Monoclinic V2CoIrNi2Si6 from first principles

V2CoIrNi2Si6 was built from VCoNiSi3 (R3m; itself made from CoSi2 by substitution) by making a 2 + 2 superlattice of Co and Ir (11-20) planes (on the ordered crystal's own axes).

We optimised the atoms and lattice with plane-wave HSE06 in our DFT code, keeping the symmetry. For comparison we relaxed it with r2SCAN (our DFT code) and the machine-learned potential MACE-MPA-0.

Computing times, on virtual CPUs of a shared AMD EPYC server
Method | k-points | One run
HSE06 (our DFT code) | 4×4×3 | 3.3 min on 4 CPUs
r2SCAN (our DFT code) | 4×4×3 | 3.7 min on 1 CPU
rMS-RPBEl (VASP) | 4×4×3 | not given
r2SCAN+rVV10 (our DFT code) | 4×4×3 | 60 s on 2 CPUs
PBE0 (VASP) | 2×2×2 | not given
MACE-MPA-0 | n/a | under 1 s on 1 CPU
One run is the wall time to compute the 24-atom cell from scratch, at fixed geometry with those k-points, plus any analysis of its bands, orbitals and charges, which differs between methods.

The properties listed below are for a state with no moment on Co or Ni. Spin-orbit coupling is left out of the properties listed below, though the crystal holds Ir.

data_V2CoIrNi2Si6
_symmetry_space_group_name_H-M 'Pc'
_symmetry_Int_Tables_number 7
_cell_length_a 6.748
_cell_length_b 7.67
_cell_length_c 6.635
_cell_angle_alpha 90
_cell_angle_beta 109.13
_cell_angle_gamma 90
loop_
_atom_site_label
_atom_site_fract_x
_atom_site_fract_y
_atom_site_fract_z
Si1 0.6335 0.3651 0.3874
Si2 0.6269 0.114 0.8671
Si3 0.8848 0.3743 0.1281
Si4 0.8675 0.1238 0.6227
Si5 0.3671 0.6333 0.1156
Si6 0.368 0.1155 0.1291
V1 0.1215 0.6269 0.3742
V2 0.1326 0.1234 0.3766
Ir1 0.5 0.3701 0.0013
Co1 0.4939 0.1223 0.497
Ni1 0.0036 0.627 0.0018
Ni2 0.0007 0.1226 0.9992

Property | HSE06 | r2SCAN | MACE-MPA-0
Band gap (eV) | 0.55 | 0.31 | n/a
Formation energy (eV/atom) | −0.439 | −0.449 | −0.398
Volume per atom (Å³) | 13.52 | 13.66 | 14.13
Bulk modulus (GPa) | n/a | n/a | 152

In HSE06 the gap is nearly direct in this ordered cell. PBE0 typically makes a semiconductor's gap 0.5 eV too wide. The hybrid PBE0 in the program VASP disagrees on the band gap, giving 1.24 eV.

At 0 K, MACE-MPA-0 finds no imaginary vibration at the zone centre.